Relaxed structures: WReTe4

Hydrostatic pressure was applied to WReTe4. The atoms and the lattice relaxed at each pressure.

WReTe4 (P-6m2), at 1.5 GPa, relaxed in rev-vdW-DF2 (VASP):
{"group": "P-6m2", "cell": {"a": 3.562, "c": 13.49}, "sites": [["Re", "1c", "1/3", "2/3", 0], ["Te", "2h", "1/3", "2/3", 0.366], ["Te", "2i", "2/3", "1/3", 0.1283], ["W", "1f", "2/3", "1/3", 0.5]]}

WReTe4 (P-6m2), at 3 GPa, relaxed in rev-vdW-DF2 (VASP):
{"group": "P-6m2", "cell": {"a": 3.522, "c": 13.358}, "sites": [["Re", "1c", "1/3", "2/3", 0], ["Te", "2h", "1/3", "2/3", 0.3639], ["Te", "2i", "2/3", "1/3", 0.1314], ["W", "1f", "2/3", "1/3", 0.5]]}

WReTe4 (P-6m2), at 4.5 GPa, relaxed in rev-vdW-DF2 (VASP):
{"group": "P-6m2", "cell": {"a": 3.484, "c": 13.284}, "sites": [["Re", "1c", "1/3", "2/3", 0], ["Te", "2h", "1/3", "2/3", 0.3623], ["Te", "2i", "2/3", "1/3", 0.134], ["W", "1f", "2/3", "1/3", 0.5]]}
